Crystal record: TaNb2IrNi2 (I4/mmm)

This crystal was modelled from Nb3IrPt2 (P4/mmm) by replacing Pt by Ni, then replacing 33.3% of the Nb by Ta in an ordered pattern.

How was it computed?
r2SCAN: meta-GGA DFT, gave the structure
HISS: hybrid DFT, relaxed for itself
PBEsol: plane-wave DFT, relaxed for itself
SevenNet-l3i5: machine-learned potential, relaxed for itself

Computing times, on virtual CPUs of a shared AMD EPYC server
Method | k-points | One run
r2SCAN | 8×8×8 | 1.8 min on 1 CPU
PBEsol | 8×8×8 | 68 s on 1 CPU
r2SCAN (second run) | 8×8×8 | 68 s on 1 CPU
HISS | 8×8×8 | 75 s on 16 CPUs
SevenNet-l3i5 | n/a | under 1 s on 1 CPU
One run is the wall time to compute the 12-atom cell from scratch, at fixed geometry with those k-points, plus any analysis of its bands, orbitals and charges, which differs between methods.

The properties listed below are for a state with no moment on Ni. HISS tends to make a metal's bands too wide and its moments too large, so a GGA is often nearer to measurement. HISS is a doubly range-separated hybrid on PBE, with exact exchange only at middle range. The density of states is a broadened average over interpolated bands, and can be 20% or more from the value at the Fermi level itself.

Where are the atoms?
Tetragonal, I4/mmm (No. 139), with a = 3.959 Å, c = 22.551 Å
Nb 2a (0, 0, 0), 2b (0, 0, 1/2), 4e (0, 0, 0.3374)
Ta 4e (0, 0, 0.1641)
Ir 4d (0, 1/2, 1/4)
Ni 8g (0, 1/2, 0.0813)

What is known of its stability?
At 0 K, r2SCAN finds no imaginary vibration at the zone centre, though SevenNet-l3i5 finds it unstable, with imaginary vibration at the zone centre (down to 105i cm⁻¹).

What does the calculation predict?
Property | Method and value
Formation energy (eV/atom) | r2SCAN gives −0.268, PBEsol gives −0.278, SevenNet-l3i5 gives −0.294
Volume per atom (Å³) | r2SCAN gives 14.73, HISS gives 14.54, PBEsol gives 14.48, SevenNet-l3i5 gives 15.27
Bulk modulus (GPa) | PBEsol gives 232
Density of states within 0.4 eV of E_F (states/eV per atom) | r2SCAN gives 0.90, HISS gives 0.63, PBEsol gives 0.92
Shear modulus (GPa) | PBEsol gives 77
Debye temperature from elasticity (K) | PBEsol gives 335

It has no band gap in r2SCAN, and the states at the Fermi level are mainly Nb d and Ni d. It has none in HISS either.